Relaxed structures from a DFT study of Rh on Zn's site in ZnO (P63mc)

They can include metastable forms and reference structures, such as a clean host or a free molecule. Learned potentials proposed many of the starting structures, and made any amorphous part.

A periodic cell (O36RhZn35, charge +1, atomic moments summing to 1.9 μB), relaxed in r2SCAN:
72
Lattice="9.7064 0 0 4.8532 8.406 0 0 0 10.4233" pbc="T T T"
Zn 3.3 1.837 0.043
Zn 11.329 4.733 0.042
Zn 7.959 4.727 0.058
Zn 6.459 7.323 0.058
O 9.795 1.915 1.886
O 3.263 1.857 1.998
O 6.507 1.865 1.964
O 4.835 4.659 1.961
O 8.072 4.669 2.007
O 11.328 4.693 1.996
O 6.466 7.454 2.007
O 9.711 7.47 1.968
O 12.96 7.501 1.965
Zn 1.657 0.913 2.624
Zn 4.893 0.921 2.615
Zn 8.144 0.964 2.57
Zn 3.227 3.728 2.623
Zn 6.441 3.726 2.615
Zn 9.709 3.773 2.624
Zn 4.833 6.515 2.616
Zn 8.105 6.543 2.628
Zn 11.338 6.572 2.615
O 1.623 0.939 4.592
O 4.877 0.939 4.585
O 8.14 0.963 4.553
O 3.235 3.735 4.591
O 6.467 3.745 4.581
O 9.715 3.735 4.591
O 4.861 6.528 4.582
O 8.108 6.547 4.593
O 11.343 6.554 4.586
Zn 3.261 1.871 5.206
Zn 6.5 1.879 5.189
Zn 4.852 4.668 5.224
Zn 8.085 4.678 5.197
Zn 11.339 4.688 5.207
Zn 6.478 7.462 5.198
Zn 9.725 7.481 5.22
Zn 12.967 7.491 5.19
Zn 9.738 1.884 5.255
O 3.234 1.852 7.193
O 6.471 1.87 7.167
O 4.821 4.651 7.201
O 8.052 4.669 7.176
O 11.309 4.673 7.194
O 6.453 7.437 7.177
O 9.702 7.467 7.196
O 12.943 7.469 7.167
O 9.736 1.882 7.275
Zn 1.656 0.873 7.775
Zn 4.865 0.929 7.805
Zn 8.066 0.919 7.759
Zn 3.207 3.718 7.817
Zn 6.443 3.728 7.813
Zn 9.672 3.793 7.776
Zn 4.832 6.516 7.812
Zn 8.082 6.532 7.804
Zn 11.326 6.545 7.806
O 8.11 0.945 9.742
O 1.707 0.77 9.813
O 4.887 0.933 9.787
O 3.152 3.684 9.803
O 6.429 3.734 9.792
O 9.61 3.885 9.812
O 4.831 6.501 9.791
O 8.1 6.54 9.782
O 11.341 6.56 9.788
Rh 9.903 1.978 10.238
Zn 6.495 1.875 10.418
Zn 4.783 4.628 10.413
Zn 9.712 7.472 10.42
Zn 12.959 7.486 10.419

A periodic cell (O36RhZn35, charge +1, atomic moments summing to 3.9 μB), relaxed in r2SCAN:
72
Lattice="9.7064 0 0 4.8532 8.406 0 0 0 10.4233" pbc="T T T"
Zn 3.294 1.899 0.015
Zn 6.427 1.895 0.013
Zn 11.379 4.703 0.014
Zn 12.943 7.418 0.012
Zn 9.721 7.48 0.001
O 3.222 1.868 1.977
O 6.465 1.863 1.978
O 4.857 4.67 1.965
O 8.093 4.66 1.962
O 11.319 4.656 1.978
O 6.469 7.474 1.96
O 9.702 7.468 1.972
O 12.936 7.463 1.976
O 9.678 1.846 2.06
Zn 1.644 0.905 2.64
Zn 4.838 0.924 2.614
Zn 3.244 3.738 2.613
Zn 6.465 3.734 2.612
Zn 9.7 3.764 2.641
Zn 4.852 6.53 2.612
Zn 8.086 6.532 2.605
Zn 11.308 6.527 2.614
Zn 8.022 0.89 2.661
O 1.626 0.94 4.599
O 4.862 0.935 4.58
O 8.093 0.935 4.611
O 3.251 3.744 4.58
O 6.48 3.737 4.58
O 9.717 3.737 4.601
O 4.861 6.543 4.58
O 8.097 6.54 4.575
O 11.331 6.543 4.58
Zn 3.257 1.882 5.202
Zn 6.468 1.877 5.216
Zn 9.714 1.87 5.221
Zn 4.868 4.677 5.21
Zn 8.09 4.678 5.206
Zn 11.347 4.681 5.204
Zn 6.481 7.467 5.206
Zn 9.714 7.476 5.208
Zn 12.949 7.462 5.216
O 3.251 1.878 7.179
O 6.467 1.873 7.193
O 9.705 1.861 7.218
O 4.859 4.672 7.187
O 8.084 4.673 7.182
O 11.341 4.672 7.181
O 6.476 7.46 7.181
O 9.711 7.473 7.183
O 12.945 7.463 7.194
Zn 1.648 0.92 7.739
Zn 9.711 3.757 7.741
Zn 4.853 0.928 7.808
Zn 8.066 0.919 7.768
Zn 3.247 3.739 7.811
Zn 6.469 3.739 7.81
Zn 4.858 6.532 7.809
Zn 8.098 6.538 7.801
Zn 11.32 6.536 7.808
O 1.704 0.933 9.74
O 9.75 3.804 9.741
O 4.858 0.934 9.787
O 8.011 0.889 9.789
O 3.257 3.748 9.794
O 6.498 3.742 9.791
O 8.109 6.546 9.781
O 11.326 6.54 9.787
O 4.873 6.557 9.79
Rh 9.706 1.861 10.419
Zn 4.881 4.685 10.415
Zn 8.089 4.7 10.42
Zn 6.5 7.452 10.418

A periodic cell (O36RhZn35, charge -1), relaxed in r2SCAN:
72
Lattice="9.7064 0 0 4.8532 8.406 0 0 0 10.4233" pbc="T T T"
Zn 3.24 1.885 0.04
Rh 10.366 1.858 0.02
Zn 4.851 4.638 0.009
Zn 11.357 4.613 0.041
Zn 6.476 7.319 0.033
Zn 8.046 4.614 0.071
O 3.298 1.901 2.045
O 6.454 1.905 1.974
O 9.624 2.05 1.955
O 4.851 4.702 1.986
O 11.342 4.729 2.018
O 8.028 4.753 2.033
O 6.448 7.53 1.994
O 9.707 7.486 1.974
O 12.94 7.504 1.976
Zn 1.577 1.048 2.496
Zn 8.092 0.98 2.522
Zn 4.883 0.933 2.618
Zn 6.452 3.748 2.628
Zn 3.233 3.769 2.62
Zn 9.683 3.873 2.617
Zn 4.836 6.565 2.599
Zn 8.074 6.615 2.626
Zn 11.329 6.584 2.622
O 1.59 0.965 4.504
O 8.086 0.954 4.521
O 4.869 0.928 4.595
O 3.218 3.768 4.601
O 6.473 3.754 4.604
O 9.694 3.787 4.588
O 4.832 6.544 4.569
O 8.099 6.559 4.599
O 11.32 6.554 4.604
Zn 3.234 1.874 5.137
Zn 6.455 7.499 5.131
Zn 6.484 1.877 5.211
Zn 9.686 1.91 5.16
Zn 4.85 4.685 5.216
Zn 12.94 7.511 5.203
Zn 8.082 4.697 5.259
Zn 11.31 4.692 5.258
Zn 9.713 7.486 5.261
O 3.23 1.847 7.112
O 9.688 1.859 7.129
O 6.454 7.394 7.096
O 6.457 1.855 7.177
O 8.094 4.635 7.233
O 11.274 4.64 7.235
O 4.838 4.652 7.182
O 9.692 7.46 7.229
O 12.927 7.455 7.171
Zn 1.6 0.877 7.648
Zn 4.831 0.936 7.837
Zn 8.085 0.925 7.847
Zn 3.215 3.701 7.79
Zn 6.448 3.715 7.83
Zn 4.833 6.522 7.815
Zn 8.062 6.519 7.834
Zn 11.319 6.523 7.848
Zn 9.68 3.668 7.927
O 1.919 0.596 9.542
O 4.855 0.939 9.811
O 8.056 0.886 9.767
O 3.27 3.743 9.75
O 6.455 3.716 9.799
O 4.84 6.493 9.787
O 8.121 6.455 9.806
O 11.322 6.489 9.819
O 9.664 3.725 9.923
Zn 6.521 1.835 10.411
Zn 9.712 7.466 10.41
Zn 12.952 7.486 10.408

A periodic cell (O36RhZn35, charge -1, atomic moments summing to 2.1 μB), relaxed in r2SCAN:
72
Lattice="9.7064 0 0 4.8532 8.406 0 0 0 10.4233" pbc="T T T"
Rh 10.085 1.678 0.019
Zn 3.321 1.881 0.005
Zn 6.517 1.888 0.015
Zn 8.093 4.637 0.02
Zn 4.845 4.675 0.002
Zn 6.506 7.391 0.017
O 3.223 1.877 1.981
O 6.421 1.885 1.989
O 4.831 4.681 1.978
O 8.045 4.706 1.995
O 11.311 4.687 1.981
O 6.451 7.484 1.99
O 9.7 7.477 1.97
O 12.922 7.478 1.98
O 9.597 1.934 2.126
Zn 4.827 0.925 2.61
Zn 8.017 0.928 2.62
Zn 1.558 0.975 2.562
Zn 3.213 3.747 2.603
Zn 6.446 3.744 2.615
Zn 9.675 3.803 2.62
Zn 4.826 6.544 2.607
Zn 11.311 6.545 2.613
Zn 8.081 6.566 2.611
O 1.61 0.946 4.555
O 4.858 0.93 4.583
O 8.063 0.932 4.599
O 6.462 3.745 4.591
O 3.226 3.757 4.578
O 9.7 3.769 4.6
O 4.835 6.543 4.58
O 8.099 6.547 4.583
O 11.321 6.548 4.591
Zn 3.239 1.88 5.16
Zn 6.462 1.879 5.229
Zn 9.688 1.887 5.167
Zn 4.847 4.678 5.214
Zn 8.078 4.684 5.227
Zn 11.32 4.684 5.23
Zn 6.468 7.477 5.158
Zn 9.71 7.479 5.236
Zn 12.936 7.481 5.234
O 3.273 1.886 7.129
O 9.722 1.862 7.148
O 6.474 7.432 7.128
O 6.475 1.874 7.197
O 4.846 4.673 7.187
O 8.08 4.663 7.195
O 11.315 4.672 7.202
O 9.703 7.473 7.208
O 12.941 7.481 7.205
Zn 1.65 0.914 7.669
Zn 4.856 0.94 7.828
Zn 8.102 0.953 7.834
Zn 3.227 3.731 7.811
Zn 6.46 3.738 7.829
Zn 9.693 3.715 7.832
Zn 4.855 6.542 7.812
Zn 8.081 6.529 7.83
Zn 11.325 6.539 7.836
O 1.973 0.721 9.583
O 4.92 0.936 9.796
O 8.076 0.942 9.792
O 3.241 3.736 9.785
O 6.456 3.749 9.8
O 9.696 3.779 9.785
O 4.861 6.536 9.787
O 8.13 6.497 9.797
O 11.351 6.536 9.805
Zn 11.317 4.656 10.421
Zn 9.728 7.473 10.411
Zn 12.963 7.502 10.422

A periodic cell (O36RhZn35, atomic moments summing to 2.8 μB), relaxed in r2SCAN:
72
Lattice="9.7064 0 0 4.8532 8.406 0 0 0 10.4233" pbc="T T T"
Zn 3.276 1.88 0
Zn 6.469 1.877 0.004
Rh 9.75 1.89 0.003
Zn 8.082 4.69 0.005
Zn 11.355 4.696 0.001
Zn 6.488 7.453 0.003
Zn 12.949 7.463 0.004
O 3.235 1.867 1.974
O 6.464 1.863 1.979
O 4.853 4.668 1.972
O 8.085 4.663 1.98
O 11.322 4.665 1.976
O 6.468 7.465 1.978
O 9.702 7.468 1.971
O 12.935 7.462 1.979
O 9.702 1.857 2.155
Zn 1.643 0.915 2.63
Zn 4.845 0.923 2.605
Zn 8.057 0.911 2.628
Zn 3.236 3.734 2.604
Zn 6.462 3.728 2.609
Zn 9.705 3.753 2.632
Zn 4.846 6.532 2.609
Zn 8.088 6.532 2.603
Zn 11.311 6.532 2.605
O 1.638 0.932 4.605
O 4.861 0.93 4.576
O 8.087 0.931 4.603
O 3.248 3.742 4.575
O 6.473 3.737 4.58
O 9.716 3.75 4.607
O 4.857 6.537 4.58
O 8.095 6.539 4.576
O 11.325 6.544 4.576
Zn 3.257 1.879 5.203
Zn 6.47 1.871 5.209
Zn 9.716 1.871 5.197
Zn 4.862 4.674 5.217
Zn 8.087 4.676 5.209
Zn 11.345 4.681 5.204
Zn 6.478 7.466 5.208
Zn 9.71 7.473 5.215
Zn 12.945 7.467 5.21
O 3.254 1.878 7.173
O 6.462 1.874 7.179
O 9.713 1.868 7.185
O 4.856 4.669 7.191
O 8.075 4.675 7.178
O 11.342 4.677 7.174
O 6.472 7.454 7.177
O 9.707 7.47 7.19
O 12.944 7.458 7.179
Zn 1.637 0.924 7.763
Zn 4.854 0.931 7.82
Zn 8.08 0.927 7.772
Zn 3.237 3.734 7.819
Zn 6.47 3.733 7.82
Zn 9.709 3.751 7.765
Zn 4.853 6.535 7.819
Zn 8.089 6.534 7.825
Zn 11.324 6.535 7.822
O 1.769 0.859 9.719
O 7.988 0.874 9.733
O 9.718 3.901 9.72
O 4.87 0.938 9.791
O 3.249 3.743 9.795
O 6.48 3.74 9.797
O 4.863 6.541 9.796
O 8.105 6.545 9.795
O 11.335 6.549 9.792
Zn 4.867 4.677 10.42
Zn 9.722 7.481 10.414

A periodic cell (O36RhZn35, charge +2, atomic moments summing to 1 μB), relaxed in r2SCAN:
72
Lattice="9.7064 0 0 4.8532 8.406 0 0 0 10.4233" pbc="T T T"
Zn 3.28 1.864 0.029
Zn 6.422 1.885 0.032
Zn 11.382 4.748 0.049
Zn 12.968 7.372 0.048
Zn 7.96 4.755 0.057
Zn 6.449 7.331 0.054
O 9.718 1.916 1.766
O 4.835 4.644 1.945
O 3.234 1.862 1.977
O 6.463 1.863 1.98
O 8.049 4.687 2
O 11.335 4.692 1.993
O 6.446 7.443 1.998
O 9.702 7.473 1.953
O 12.953 7.461 1.993
Zn 1.611 0.916 2.504
Zn 8.093 0.934 2.507
Zn 9.694 3.786 2.529
Zn 4.846 0.918 2.621
Zn 3.23 3.727 2.621
Zn 6.437 3.727 2.619
Zn 4.839 6.485 2.628
Zn 8.095 6.559 2.625
Zn 11.311 6.563 2.626
O 1.612 0.939 4.528
O 8.104 0.949 4.53
O 9.703 3.767 4.548
O 4.86 0.937 4.586
O 3.23 3.73 4.585
O 6.464 3.734 4.582
O 4.851 6.527 4.588
O 8.095 6.557 4.587
O 11.332 6.558 4.59
Zn 9.715 1.899 4.842
Zn 3.245 1.869 5.19
Zn 6.473 1.875 5.192
Zn 4.847 4.662 5.215
Zn 8.061 4.692 5.183
Zn 11.346 4.693 5.19
Zn 6.465 7.467 5.179
Zn 9.713 7.48 5.214
Zn 12.958 7.479 5.189
O 3.221 1.855 7.175
O 6.5 1.861 7.18
O 4.835 4.649 7.19
O 8.061 4.679 7.163
O 11.326 4.689 7.171
O 6.444 7.468 7.16
O 9.704 7.475 7.189
O 12.959 7.501 7.173
Zn 1.691 0.867 7.801
Zn 4.86 0.937 7.775
Zn 8.056 0.912 7.803
Zn 3.216 3.725 7.793
Zn 6.456 3.733 7.792
Zn 9.694 3.897 7.797
Zn 4.841 6.513 7.787
Zn 8.076 6.551 7.773
Zn 11.332 6.562 7.778
O 9.742 1.933 8.01
O 4.859 0.938 9.765
O 3.176 3.698 9.778
O 6.471 3.71 9.775
O 4.844 6.487 9.769
O 8.084 6.558 9.754
O 11.336 6.566 9.766
O 1.621 0.82 9.886
O 8.119 0.895 9.901
O 9.651 3.889 9.881
Rh 9.735 1.937 10.092
Zn 4.823 4.614 10.404
Zn 9.701 7.472 10.411

A periodic cell (O70RhZn69, charge +1, atomic moments summing to 1.9 μB), relaxed in r2SCAN:
140
Lattice="9.7064 5.604 -5.2116 3.2355 11.208 5.2116 11.3242 -2.802 5.2116" pbc="T T T"
O 8.097 4.683 -3.251
O 9.765 7.506 -3.349
O 11.318 4.649 -3.206
Zn 8.115 6.552 -2.652
Zn 6.475 3.748 -2.611
Zn 9.687 3.72 -2.585
Zn 11.344 6.516 -2.604
O 8.102 6.546 -0.68
O 1.689 0.769 -0.604
O 6.456 3.74 -0.635
O 9.696 3.741 -0.616
O 12.944 3.735 -0.61
O 16.19 3.735 -0.635
O 11.312 6.539 -0.641
O 14.541 6.533 -0.622
O 9.701 9.329 -0.64
O 12.933 9.335 -0.619
O 11.311 12.127 -0.624
Zn 3.286 1.851 0.025
Zn 6.476 1.875 -0.002
Zn 9.69 1.874 0.002
Zn 12.948 1.871 0.015
Zn 4.835 4.659 0
Zn 8.072 4.683 -0.008
Zn 11.322 4.671 0.005
Zn 14.571 4.666 0.001
Zn 17.793 4.679 -0.011
Zn 6.473 7.452 -0.008
Zn 9.703 7.469 0.014
Zn 12.93 7.472 0.016
Zn 16.137 7.485 0.016
Zn 8.088 10.271 0.005
Zn 11.317 10.263 0.016
Zn 14.548 10.268 0.026
Zn 12.933 13.034 0.016
O 4.844 -0.939 1.978
O 3.233 1.862 1.982
O 6.455 1.87 1.974
O 9.671 1.88 1.983
O 12.937 1.87 2.003
O 16.172 1.864 1.979
O 1.612 4.669 1.981
O 4.835 4.659 1.972
O 8.067 4.672 1.966
O 11.316 4.668 1.982
O 14.57 4.667 1.978
O 17.81 4.669 1.962
O 6.461 7.452 1.966
O 9.696 7.466 1.981
O 12.934 7.473 1.991
O 16.171 7.476 1.993
O 19.392 7.476 2.006
O 8.082 10.268 1.981
O 11.32 10.267 1.991
O 14.552 10.27 2.003
O 17.781 10.271 1.998
O 9.709 13.087 1.977
O 12.942 13.068 1.992
O 16.168 13.066 1.998
Zn 4.856 0.923 2.615
Zn 8.06 0.935 2.609
Zn 14.562 0.934 2.611
Zn 11.293 0.994 2.566
Zn 3.229 3.731 2.62
Zn 6.455 3.736 2.61
Zn 16.189 3.732 2.601
Zn 9.684 3.753 2.604
Zn 12.946 3.753 2.6
Zn 4.844 6.524 2.609
Zn 8.078 6.532 2.609
Zn 11.316 6.537 2.61
Zn 14.552 6.535 2.607
Zn 17.772 6.527 2.626
Zn 21.021 6.565 2.609
Zn 6.474 9.312 2.605
Zn 9.702 9.334 2.61
Zn 12.936 9.337 2.633
Zn 16.166 9.339 2.638
Zn 19.404 9.355 2.627
Zn 8.106 12.136 2.6
Zn 11.317 12.138 2.607
Zn 14.554 12.133 2.639
Zn 17.792 12.14 2.622
Zn 16.187 14.929 2.627
O 9.712 -1.865 4.546
O 8.052 0.94 4.587
O 14.513 0.906 4.595
O 11.217 1.077 4.607
O 6.458 3.739 4.589
O 12.936 3.747 4.579
O 16.174 3.72 4.577
O 9.682 3.772 4.582
O 4.85 6.525 4.588
O 8.09 6.539 4.583
O 11.325 6.542 4.586
O 14.558 6.532 4.583
O 17.794 6.526 4.595
O 3.222 9.305 4.586
O 6.49 9.3 4.583
O 9.711 9.338 4.586
O 12.958 9.349 4.621
O 16.172 9.338 4.627
O 19.413 9.342 4.601
O 8.096 12.131 4.579
O 11.319 12.144 4.583
O 14.556 12.138 4.627
O 17.796 12.142 4.603
O 21.036 12.152 4.576
Rh 11.506 -0.828 5.016
Zn 12.953 1.918 5.237
Zn 8.06 4.69 5.231
Zn 11.314 4.678 5.21
Zn 14.569 4.67 5.21
Zn 6.475 7.436 5.232
Zn 9.704 7.47 5.21
Zn 12.945 7.467 5.206
Zn 16.174 7.454 5.213
Zn 8.092 10.261 5.21
Zn 11.321 10.28 5.205
Zn 17.801 10.276 5.226
Zn 21.033 10.285 5.212
Zn 19.418 13.078 5.212
Zn 22.655 13.069 5.199
Zn 9.569 1.957 5.266
Zn 4.861 10.11 5.266
Zn 14.568 10.278 5.258
O 11.315 4.664 7.189
O 14.553 4.654 7.186
O 16.17 7.435 7.194
O 9.697 7.467 7.189
O 12.942 7.461 7.187
O 11.315 10.28 7.187
O 17.795 10.268 7.214
O 14.582 10.286 7.295
Zn 12.933 3.743 7.825
Zn 11.314 6.534 7.806
Zn 14.545 6.512 7.82
Zn 9.699 9.333 7.807
Zn 12.91 9.322 7.774
Zn 16.215 9.282 7.778

A periodic cell (O70RhZn69, charge +3), relaxed in r2SCAN:
140
Lattice="9.7064 5.604 -5.2116 3.2355 11.208 5.2116 11.3242 -2.802 5.2116" pbc="T T T"
O 9.703 7.475 -3.519
O 8.099 4.671 -3.231
O 11.319 4.674 -3.231
Zn 8.102 6.546 -2.663
Zn 11.311 6.553 -2.666
Zn 6.467 3.739 -2.605
Zn 9.709 3.736 -2.578
O 16.184 3.733 -0.655
O 8.112 6.552 -0.702
O 11.307 6.559 -0.703
O 9.715 9.317 -0.701
O 6.466 3.738 -0.638
O 12.938 3.749 -0.631
O 9.706 3.752 -0.619
O 14.56 6.538 -0.637
O 12.957 9.349 -0.592
O 11.324 12.141 -0.639
O 1.614 0.942 -0.52
O 19.403 3.724 -0.534
Zn 6.48 1.877 -0.012
Zn 9.679 1.893 -0.015
Zn 12.966 1.892 -0.014
Zn 4.87 4.678 0.001
Zn 8.079 4.698 -0.028
Zn 11.322 4.707 -0.023
Zn 14.551 4.679 -0.012
Zn 6.489 7.449 -0.029
Zn 9.71 7.475 0.001
Zn 12.927 7.462 -0.026
Zn 16.158 7.484 -0.017
Zn 8.117 10.254 -0.023
Zn 11.308 10.266 -0.025
Zn 14.573 10.28 0.04
Zn 12.943 13.048 -0.015
Zn 3.355 1.923 0.054
Zn 17.672 4.727 0.052
O 6.47 7.459 1.949
O 4.845 -0.921 1.96
O 3.233 1.884 1.987
O 6.462 1.877 1.964
O 9.702 1.867 1.975
O 12.96 1.873 1.975
O 16.189 1.875 1.951
O 1.631 4.659 1.982
O 4.843 4.663 1.969
O 8.079 4.675 1.95
O 11.327 4.674 1.953
O 14.578 4.67 1.96
O 17.8 4.679 1.982
O 9.705 7.472 1.961
O 12.936 7.455 1.958
O 16.189 7.46 1.964
O 19.412 7.468 1.982
O 8.092 10.275 1.954
O 11.306 10.28 1.958
O 17.814 10.272 1.959
O 9.714 13.092 1.959
O 12.936 13.094 1.964
O 16.184 13.097 1.959
O 14.566 10.28 2.054
Zn 11.334 1.03 2.521
Zn 21.037 6.525 2.548
Zn 12.898 9.316 2.545
Zn 4.857 0.935 2.605
Zn 8.069 0.949 2.581
Zn 14.589 0.949 2.587
Zn 6.469 3.748 2.597
Zn 16.177 3.731 2.607
Zn 9.698 3.765 2.563
Zn 12.953 3.768 2.573
Zn 4.863 6.527 2.597
Zn 8.088 6.537 2.588
Zn 11.315 6.536 2.598
Zn 14.559 6.538 2.585
Zn 17.795 6.542 2.634
Zn 6.492 9.315 2.562
Zn 9.7 9.334 2.598
Zn 16.226 9.316 2.571
Zn 19.421 9.346 2.615
Zn 8.122 12.136 2.574
Zn 11.322 12.144 2.586
Zn 17.793 12.142 2.582
Zn 14.563 12.198 2.571
Zn 16.188 14.953 2.614
Zn 3.251 3.746 2.656
O 9.718 3.73 4.549
O 6.47 9.352 4.549
O 8.104 0.928 4.568
O 14.549 0.925 4.569
O 6.473 3.743 4.584
O 12.936 3.731 4.559
O 16.176 3.729 4.574
O 4.861 6.535 4.584
O 8.094 6.542 4.563
O 11.317 6.532 4.573
O 14.562 6.533 4.568
O 17.806 6.53 4.594
O 9.699 9.337 4.572
O 12.919 9.327 4.587
O 16.195 9.326 4.603
O 19.418 9.332 4.583
O 3.237 9.35 4.567
O 8.08 12.139 4.56
O 11.321 12.147 4.568
O 17.79 12.137 4.566
O 21.031 12.146 4.556
O 14.558 12.166 4.604
O 11.334 0.934 4.678
Zn 14.555 10.272 4.782
Rh 11.311 -0.938 4.868
Zn 8.092 4.685 5.187
Zn 11.322 4.676 5.2
Zn 14.571 4.673 5.199
Zn 12.938 7.438 5.181
Zn 16.183 7.436 5.198
Zn 6.485 7.467 5.188
Zn 9.703 7.471 5.2
Zn 8.092 10.268 5.199
Zn 11.293 10.289 5.182
Zn 17.822 10.281 5.204
Zn 21.033 10.259 5.198
Zn 19.403 13.069 5.187
Zn 13.049 1.943 5.259
Zn 9.6 1.95 5.261
Zn 4.868 10.137 5.261
Zn 22.637 12.935 5.262
O 11.329 4.655 7.172
O 14.562 4.655 7.175
O 9.709 7.474 7.179
O 12.948 7.462 7.176
O 16.172 7.465 7.189
O 11.32 10.285 7.177
O 17.803 10.283 7.192
Zn 12.859 9.291 7.729
Zn 12.944 3.736 7.814
Zn 11.311 6.518 7.784
Zn 14.56 6.509 7.791
Zn 9.684 9.339 7.785
Zn 16.267 9.291 7.75
O 14.56 10.274 8.002

A periodic cell (O70RhZn69, atomic moments summing to 2.8 μB), relaxed in r2SCAN:
140
Lattice="9.7064 5.604 -5.2116 3.2355 11.208 5.2116 11.3242 -2.802 5.2116" pbc="T T T"
O 8.09 4.667 -3.234
O 11.329 4.669 -3.231
O 9.704 7.471 -3.073
Zn 6.471 3.731 -2.61
Zn 9.71 3.74 -2.602
Zn 8.064 6.523 -2.578
Zn 11.347 6.525 -2.58
O 1.749 0.853 -0.683
O 6.474 3.736 -0.633
O 9.708 3.745 -0.627
O 12.934 3.737 -0.632
O 16.148 3.738 -0.64
O 8.082 6.533 -0.6
O 11.338 6.537 -0.601
O 14.561 6.546 -0.638
O 12.943 9.341 -0.636
O 9.712 9.353 -0.601
O 11.331 12.139 -0.638
Zn 3.273 1.869 -0.001
Zn 6.488 1.87 -0.003
Zn 9.713 1.877 -0.01
Zn 12.952 1.873 -0.002
Zn 4.861 4.673 -0.005
Zn 8.088 4.666 0.012
Zn 11.327 4.671 0.014
Zn 14.545 4.682 -0.009
Zn 17.756 4.677 0.003
Zn 6.467 7.473 0.012
Zn 9.71 7.474 -0.003
Zn 12.952 7.481 0.007
Zn 16.175 7.477 -0.006
Zn 8.09 10.276 0.014
Zn 11.337 10.279 0.007
Zn 14.557 10.273 -0.003
Zn 12.945 13.072 -0.007
O 4.847 -0.935 1.969
O 3.236 1.866 1.974
O 6.471 1.869 1.975
O 9.695 1.875 1.963
O 12.957 1.877 1.97
O 16.184 1.872 1.972
O 1.617 4.672 1.974
O 4.849 4.668 1.972
O 8.082 4.667 1.985
O 11.323 4.668 1.989
O 14.562 4.677 1.969
O 17.793 4.672 1.978
O 6.465 7.469 1.984
O 9.707 7.473 1.98
O 12.948 7.477 1.983
O 16.186 7.475 1.975
O 19.414 7.475 1.981
O 8.086 10.274 1.989
O 11.331 10.278 1.983
O 14.562 10.277 1.977
O 17.792 10.276 1.977
O 9.712 13.075 1.969
O 12.948 13.081 1.974
O 16.178 13.072 1.976
Zn 4.856 0.93 2.595
Zn 8.088 0.933 2.599
Zn 14.568 0.939 2.604
Zn 11.324 0.955 2.569
Zn 3.233 3.734 2.597
Zn 6.464 3.734 2.603
Zn 9.7 3.735 2.608
Zn 12.948 3.742 2.607
Zn 16.173 3.738 2.602
Zn 4.848 6.533 2.602
Zn 8.087 6.538 2.6
Zn 11.328 6.542 2.604
Zn 14.567 6.54 2.601
Zn 17.801 6.538 2.611
Zn 21.031 6.563 2.632
Zn 6.467 9.336 2.608
Zn 9.711 9.341 2.604
Zn 12.946 9.343 2.609
Zn 16.179 9.342 2.609
Zn 19.408 9.345 2.605
Zn 8.097 12.145 2.606
Zn 11.329 12.147 2.601
Zn 14.562 12.143 2.609
Zn 17.797 12.142 2.603
Zn 16.181 14.936 2.604
O 9.578 -1.942 4.534
O 11.32 1.09 4.528
O 8.086 0.938 4.579
O 14.564 0.935 4.583
O 6.466 3.738 4.581
O 16.179 3.737 4.579
O 9.692 3.76 4.582
O 12.955 3.764 4.581
O 4.852 6.533 4.58
O 8.091 6.54 4.578
O 11.328 6.543 4.58
O 14.571 6.546 4.575
O 17.803 6.535 4.585
O 3.237 9.336 4.579
O 6.484 9.315 4.582
O 9.713 9.34 4.58
O 12.951 9.345 4.586
O 16.183 9.346 4.588
O 19.411 9.333 4.58
O 8.119 12.138 4.581
O 11.336 12.147 4.575
O 14.567 12.144 4.588
O 17.799 12.145 4.579
O 21.016 12.117 4.572
Rh 11.333 -0.928 5.202
Zn 9.681 1.901 5.22
Zn 12.962 1.899 5.211
Zn 8.076 4.681 5.21
Zn 11.321 4.673 5.202
Zn 14.572 4.684 5.208
Zn 6.473 7.455 5.21
Zn 9.707 7.472 5.204
Zn 12.949 7.472 5.199
Zn 16.188 7.475 5.202
Zn 4.868 10.236 5.22
Zn 8.089 10.268 5.202
Zn 11.328 10.28 5.198
Zn 14.566 10.278 5.216
Zn 17.805 10.282 5.21
Zn 21.033 10.256 5.203
Zn 22.634 13.038 5.213
Zn 19.418 13.081 5.204
O 11.32 4.665 7.181
O 14.56 4.67 7.186
O 9.705 7.472 7.182
O 12.942 7.461 7.173
O 16.177 7.461 7.175
O 11.313 10.281 7.173
O 14.559 10.276 7.202
O 17.809 10.283 7.181
Zn 12.94 3.741 7.806
Zn 11.322 6.534 7.805
Zn 14.559 6.539 7.81
Zn 9.702 9.34 7.805
Zn 12.924 9.331 7.786
Zn 16.194 9.331 7.781
